MoTiTe4 (P-6m2)

MoTiTe4 was derived from MoVTe4 (P-6m2; itself made from MoTe2 by substitution) by replacing V by Ti.

How was it computed?
We optimised the atoms and lattice with plane-wave rev-vdW-DF2 in VASP, keeping the symmetry. We then ran r2SCAN (VASP) on the result.

Computing times, on virtual CPUs of a shared server
Method | k-points | One run
rev-vdW-DF2 (VASP) | 12×12×3 | 2.3 min on 8 CPUs
r2SCAN (VASP) | 12×12×3 | 13 min on 1 CPU
One run is the wall time to compute the 6-atom cell from scratch, at fixed geometry with those k-points, plus any analysis of its bands, orbitals and charges, which differs between methods.

The density of states is a broadened average over interpolated bands, and can be 20% or more from the value at the Fermi level itself.

Where are the atoms?
The crystal is hexagonal (P-6m2). Its primitive cell in extended XYZ format, in Å:
6
Lattice="3.6234 0 0 -1.8117 3.138 0 0 0 13.7734" pbc="T T T"
Ti 0 2.092 6.887
Mo 0 0 0
Te 0 0 5.078
Te 0 2.092 11.993
Te 0 2.092 1.781
Te 0 0 8.696

What does the calculation predict?
Formation energy (eV/atom): rev-vdW-DF2 gives −0.419
Volume per atom (Å³): rev-vdW-DF2 gives 26.10
Density of states at E_F (states/eV per atom): rev-vdW-DF2 gives 0.34, r2SCAN gives 0.23

It has no band gap in rev-vdW-DF2, and the states at the Fermi level are mainly Ti d and Te p.